Relaxed structures: SrAg2GaSn

In SrAg2GaSn, a fraction x of the Sn atoms was replaced by Si. Every composition used one cell of 10 atoms with 2 of these sites, and the atoms and the lattice relaxed.

SrAg2GaSn (C2), relaxed in r2SCAN (our DFT code):
{"group": "C2", "cell": {"a": 6.371, "b": 11.607, "c": 4.411, "beta": 133.8}, "sites": [["Ag", "2a", 0, 0.6097, 0], ["Ag", "2b", 0, 0.7694, 0.5], ["Ga", "2a", 0, 0.3891, 0], ["Sn", "2b", 0, 0.2474, 0.5], ["Sr", "2a", 0, 0.9996, 0]]}

SrAg2GaSn (started in C2), relaxed in PBEsol (our DFT code) (doubtful: it relaxed to a cell whose proportions differ from the given one's by over 8%):
{"group": "Imm2", "cell": {"a": 4.355, "b": 4.495, "c": 11.624}, "sites": [["Ag", "2a", 0, 0, 0.609], ["Ag", "2b", 0, 0.5, 0.2672], ["Ga", "2a", 0, 0, 0.3913], ["Sn", "2b", 0, 0.5, 0.7476], ["Sr", "2a", 0, 0, 0.0001]]}

SrAg2GaSn (started in C2), relaxed in optPBE-vdW (VASP):
{"group": "Imm2", "cell": {"a": 4.46, "b": 4.648, "c": 11.806}, "sites": [["Ag", "2a", 0, 0, 0.6084], ["Ag", "2b", 0, 0.5, 0.2699], ["Ga", "2a", 0, 0, 0.3899], ["Sn", "2b", 0, 0.5, 0.747], ["Sr", "2a", 0, 0, 0.9999]]}

SrAg2GaSn (started in C2), relaxed in r2SCAN+D3(BJ)-ATM (our DFT code):
{"group": "Imm2", "cell": {"a": 4.38, "b": 4.571, "c": 11.581}, "sites": [["Ag", "2a", 0, 0, 0.3907], ["Ag", "2b", 0, 0.5, 0.7306], ["Ga", "2a", 0, 0, 0.6106], ["Sn", "2b", 0, 0.5, 0.2526], ["Sr", "2a", 0, 0, 0.0004]]}

SrAg2GaSn (started in C2), relaxed in HSE06 (our DFT code):
{"group": "Imm2", "cell": {"a": 4.423, "b": 4.622, "c": 11.708}, "sites": [["Ag", "2a", 0, 0, 0.3908], ["Ag", "2b", 0, 0.5, 0.7301], ["Ga", "2a", 0, 0, 0.6113], ["Sn", "2b", 0, 0.5, 0.2523], ["Sr", "2a", 0, 0, 0.0005]]}

Sr2Ag4Ga2SnSi (C2), relaxed in PBEsol (our DFT code) (doubtful: it relaxed to a cell whose proportions differ from the given one's by over 8%):
{"group": "C2", "cell": {"a": 6.229, "b": 11.214, "c": 6.217, "beta": 92.09}, "sites": [["Ag", "2a", 0, 0.4807, 0], ["Ag", "2b", 0, 0.9848, 0.5], ["Ag", "4c", 0.237, 0.1366, 0.7701], ["Ga", "4c", 0.232, 0.8639, 0.2335], ["Si", "2a", 0, 0.0021, 0], ["Sn", "2b", 0, 0.5034, 0.5], ["Sr", "4c", 0.2475, 0.2489, 0.2571]]}

Sr2Ag4Ga2SnSi (C2), relaxed in optPBE-vdW (VASP):
{"group": "C2", "cell": {"a": 6.399, "b": 11.4, "c": 6.39, "beta": 92.85}, "sites": [["Ag", "2a", 0, 0.4832, 0], ["Ag", "2b", 0, 0.9767, 0.5], ["Ag", "4c", 0.2382, 0.6376, 0.2716], ["Ga", "4c", 0.2293, 0.3655, 0.732], ["Si", "2b", 0, 0.5039, 0.5], ["Sn", "2a", 0, 0.0036, 0], ["Sr", "4c", 0.2466, 0.7481, 0.7579]]}

Sr2Ag4Ga2SnSi (C2), relaxed in r2SCAN+D3(BJ)-ATM (our DFT code):
{"group": "C2", "cell": {"a": 6.281, "b": 11.222, "c": 6.275, "beta": 92.91}, "sites": [["Ag", "2a", 0, 0.4827, 0], ["Ag", "2b", 0, 0.9782, 0.5], ["Ag", "4c", 0.2374, 0.6369, 0.2702], ["Ga", "4c", 0.2323, 0.3656, 0.7338], ["Si", "2b", 0, 0.5021, 0.5], ["Sn", "2a", 0, 0.0039, 0], ["Sr", "4c", 0.2475, 0.7489, 0.7565]]}

Sr2Ag4Ga2SnSi (C2), relaxed in HSE06 (our DFT code):
{"group": "C2", "cell": {"a": 6.326, "b": 11.388, "c": 6.329, "beta": 93.21}, "sites": [["Ag", "2a", 0, 0.4825, 0], ["Ag", "2b", 0, 0.9768, 0.5], ["Ag", "4c", 0.2395, 0.6376, 0.2707], ["Ga", "4c", 0.2308, 0.3663, 0.7326], ["Si", "2b", 0, 0.5028, 0.5], ["Sn", "2a", 0, 0.0032, 0], ["Sr", "4c", 0.2468, 0.7483, 0.7573]]}

SrAg2GaSi (C2), relaxed in r2SCAN (our DFT code):
{"group": "C2", "cell": {"a": 6.221, "b": 11.032, "c": 4.26, "beta": 133.15}, "sites": [["Ag", "2a", 0, 0.6152, 0], ["Ag", "2b", 0, 0.7703, 0.5], ["Ga", "2a", 0, 0.3795, 0], ["Si", "2b", 0, 0.2463, 0.5], ["Sr", "2a", 0, 0.0038, 0]]}

SrAg2GaSi (started in C2), relaxed in PBEsol (our DFT code) (doubtful: it relaxed to a cell whose proportions differ from the given one's by over 8%):
{"group": "Imm2", "cell": {"a": 4.239, "b": 4.44, "c": 10.985}, "sites": [["Ag", "2a", 0, 0, 0.3846], ["Ag", "2b", 0, 0.5, 0.7322], ["Ga", "2a", 0, 0, 0.6181], ["Si", "2b", 0, 0.5, 0.2534], ["Sr", "2a", 0, 0, 0.9967]]}

SrAg2GaSi (C2), relaxed in optPBE-vdW (VASP):
{"group": "C2", "cell": {"a": 6.33, "b": 11.096, "c": 4.327, "beta": 133.1}, "sites": [["Ag", "2a", 0, 0.6146, 0], ["Ag", "2b", 0, 0.7714, 0.5], ["Ga", "2a", 0, 0.3791, 0], ["Si", "2b", 0, 0.2451, 0.5], ["Sr", "2a", 0, 0.005, 0]]}

SrAg2GaSi (C2), relaxed in r2SCAN+D3(BJ)-ATM (our DFT code):
{"group": "C2", "cell": {"a": 6.187, "b": 10.999, "c": 4.234, "beta": 133.14}, "sites": [["Ag", "2a", 0, 0.6147, 0], ["Ag", "2b", 0, 0.7702, 0.5], ["Ga", "2a", 0, 0.3798, 0], ["Si", "2b", 0, 0.2466, 0.5], ["Sr", "2a", 0, 0.0038, 0]]}

SrAg2GaSi (C2), relaxed in HSE06 (our DFT code):
{"group": "C2", "cell": {"a": 6.241, "b": 11.137, "c": 4.255, "beta": 132.93}, "sites": [["Ag", "2a", 0, 0.614, 0], ["Ag", "2b", 0, 0.7711, 0.5], ["Ga", "2a", 0, 0.3789, 0], ["Si", "2b", 0, 0.2463, 0.5], ["Sr", "2a", 0, 0.0047, 0]]}
